Crystal record: CdMnAsCl (P-6m2)

This crystal was modelled from CdZnAsCl (P3m1; itself made from CdSe by substitution) by replacing Zn by Mn.

How was it computed?
PBE+D3(BJ): plane-wave DFT (GPAW), gave the structure
LAK: meta-GGA DFT (VASP), at the PBE+D3(BJ) geometry

Computing times, on virtual CPUs of a shared server
Method | k-points | One run
PBE+D3(BJ) (GPAW) | 10×10×6 | 2.2 min on 4 CPUs
LAK (VASP) | 10×10×6 | not given
One run is the wall time to compute the 4-atom cell from scratch, at fixed geometry with those k-points, plus any analysis of its bands, orbitals and charges, which differs between methods.

The cell's proportions changed by 25% as it relaxed. A machine-learned potential finds that this structure, once disturbed, distorts and gains at least 77 meV per atom. The density of states is a broadened average over interpolated bands, and can be 20% or more from the value at the Fermi level itself. The orbitals' densities at the program's own Fermi level add up to more than the PBE+D3(BJ) density of states. Two such values in three are over 10% too low, and some by half. The formation energy's elemental references include antiferromagnetic fcc Mn. The spins were started parallel, and another order may lie lower.

Where are the atoms?
The crystal is hexagonal (P-6m2). Its primitive cell in JSON:
{"lattice_angstrom": [[4.5422, 0.0, 0.0], [-2.2711, 3.9337, 0.0], [0.0, 0.0, 5.502]], "species": ["Cl", "Mn", "As", "Cd"], "fractional": [[0.6667, 0.3333, 0.438], [0.0, 0.0, 0.4379], [0.0, 0.0, 0.9379], [0.6667, 0.3333, 0.9379]]}

What does the calculation predict?
Method | Formation energy (eV/atom) | Spin moment per atom (μB) | Volume per atom (Å³) | Density of states at E_F (states/eV per atom)
PBE+D3(BJ) | −0.178 | 1.25 | 24.58 | 0.12
LAK | n/a | 1.25 | n/a | 0.02

It has no band gap in PBE+D3(BJ), and the states at the Fermi level are mainly Mn d.